Crystal record: MoVW2Se8 (P2/m)

MoVW2Se8 was derived from MoVSn2Se8 (P2/m; itself made from SnSe2 by substitution) by replacing Sn by W.

The geometry is from rev-vdW-DF2 (VASP, 500 eV cutoff) under symmetry constraints.

Computing times, on virtual CPUs of a shared server
Method | k-points | One run
rev-vdW-DF2 (VASP) | 5×9×3 | 96 s on 8 CPUs
r2SCAN (VASP) | 5×9×3 | 7.2 min on 2 CPUs
One run is the wall time to compute the 12-atom cell from scratch, at fixed geometry with those k-points, plus any analysis of its bands, orbitals and charges, which differs between methods.

The cell's proportions changed by 34% as it relaxed. A machine-learned potential finds that this structure, once disturbed, distorts and gains at least 92 meV per atom. The density of states is a broadened average over interpolated bands, and can be 20% or more from the value at the Fermi level itself.

The crystal is monoclinic (P2/m). Its primitive cell in POSCAR format:
MoVW2Se8
1.0
5.7357 0 0.013
0 3.3104 0
-0.015 0 12.8456
V Se Mo W
1 8 1 2
Direct
0.5 0.5 0.5
0.34 0 0.3738
0.1665 0.5 0.1328
0.333 0 0.8674
0.1737 0.5 0.6288
0.8263 0.5 0.3712
0.667 0 0.1326
0.8335 0.5 0.8672
0.66 0 0.6262
0.5 0.5 0
0 0 0
0 0 0.5

Formation energy (eV/atom): rev-vdW-DF2 gives −0.450
Volume per atom (Å³): rev-vdW-DF2 gives 20.33
Density of states within 0.4 eV of E_F (states/eV per atom): rev-vdW-DF2 gives 0.47

It has no band gap in rev-vdW-DF2, and the states at the Fermi level are mainly V d, W d and Se p.